Crystal record: ZrCoNi5Si6 (Cmm2)

ZrCoNi5Si6 was modelled from HfCo6Si6 (P6/mmm; itself made from HfCo6Ge6 by substitution) by replacing Hf by Zr, then replacing 83.3% of the Co by Ni in an ordered pattern.

How was it computed?
The geometry is from PBEsol (VASP, 450 eV cutoff) under symmetry constraints. Single-point runs followed with LAK (VASP). Values from the machine-learned potential MACE-MPA-0 follow a separate relaxation.

Computing times, on virtual CPUs of a shared Intel Xeon server
Method | k-points | One run
PBEsol (VASP) | 7×7×4 | 3.2 min on 2 CPUs
LAK (VASP) | 7×7×4 | 8.1 min on 4 CPUs
MACE-MPA-0 | n/a | under 1 s on 1 CPU
One run is the wall time to compute the 13-atom cell from scratch, at fixed geometry with those k-points, plus any analysis of its bands, orbitals and charges, which differs between methods.

The properties listed below are for a state with no moment on Co or Ni. The density of states is a broadened average over interpolated bands, and can be 20% or more from the value at the Fermi level itself. A review of the runs doubts the density of states, as the average over energy may be far from the value at the Fermi level itself, and can even change the other way.

What does the calculation predict?
Method | Formation energy (eV/atom) | Volume per atom (Å³) | Density of states within 0.4 eV of E_F (states/eV per atom)
PBEsol | −0.669 | 11.98 | 0.61
MACE-MPA-0 | −0.582 | 12.18 | n/a
LAK | n/a | n/a | 0.56

It has no band gap in PBEsol.

What is known of its stability?
At 0 K, MACE-MPA-0 finds it unstable, with imaginary vibration at the zone centre (down to 73i cm⁻¹).

Where are the atoms?
data_ZrCoNi5Si6
_symmetry_space_group_name_H-M 'Cmm2'
_symmetry_Int_Tables_number 35
_cell_length_a 4.886
_cell_length_b 8.469
_cell_length_c 7.524
_cell_angle_alpha 90
_cell_angle_beta 90
_cell_angle_gamma 90
loop_
_atom_site_label
_atom_site_fract_x
_atom_site_fract_y
_atom_site_fract_z
Si1 0 0.3339 0.9994
Si2 0 0.3374 0.5013
Si3 0 0 0.3435
Si4 0 0 0.6552
Ni1 0.25 0.25 0.2516
Ni2 0 0.5 0.2491
Ni3 0.25 0.25 0.7486
Co1 0 0.5 0.7515
Zr1 0 0 0.9991